AcTiTeO6 (P312)

This crystal was built from AcCoTeO6 (P312) by replacing Co by Ti.

Method
We optimised the atoms and lattice with plane-wave r2SCAN in VASP, keeping the symmetry. For comparison we relaxed it with PBEsol (VASP) and the machine-learned potential CHGNet 0.3.0.

Computing times, on virtual CPUs of a shared Intel Xeon server
Method | k-points | One run
r2SCAN (VASP) | 7×7×6 | 5.4 min on 2 CPUs
PBEsol (VASP) | 7×7×6 | 2.1 min on 1 CPU
r2SCAN+rVV10 (VASP) | 7×7×6 | 7.7 min on 2 CPUs
TASK (VASP) | 7×7×6 | 20 min on 2 CPUs
CHGNet 0.3.0 | n/a | under 1 s on 1 CPU
One run is the wall time to compute the 9-atom cell from scratch, at fixed geometry with those k-points, plus any analysis of its bands, orbitals and charges, which differs between methods.

A machine-learned potential finds that this structure, once disturbed, distorts and gains at least 52 meV per atom. The density of states is a broadened average over interpolated bands, and can be 20% or more from the value at the Fermi level itself.

Structure
Trigonal, P312 (No. 149), with a = 5.322 Å, c = 5.327 Å
O 6l (0.3298, 0.2833, 0.209)
Ti 1a (0, 0, 0)
Te 1e (2/3, 1/3, 0)
Ac 1d (1/3, 2/3, 1/2)

Properties
Formation energy (eV/atom): r2SCAN gives −2.634, PBEsol gives −2.495
Volume per atom (Å³): r2SCAN gives 14.52, PBEsol gives 14.37, CHGNet 0.3.0 gives 14.87
Bulk modulus (GPa): r2SCAN gives 129, PBEsol gives 126, CHGNet 0.3.0 gives 87
Density of states at E_F (states/eV per atom): r2SCAN gives 0.41, PBEsol gives 0.42
Shear modulus (GPa): r2SCAN gives 48, PBEsol gives 46, CHGNet 0.3.0 gives 30
Debye temperature from elasticity (K): r2SCAN gives 376, PBEsol gives 368, CHGNet 0.3.0 gives 302
Highest phonon at Γ (cm⁻¹): PBEsol gives 637, CHGNet 0.3.0 gives 628

It has no band gap in r2SCAN, and the states at the Fermi level are mainly O p, Ti d and Te s. The hybrid HSE06 in the program VASP has no result, as it failed a test of convergence.

Stability
At 0 K, PBEsol finds no imaginary vibration at the zone centre, though CHGNet 0.3.0 finds a vibration that is very soft or unstable.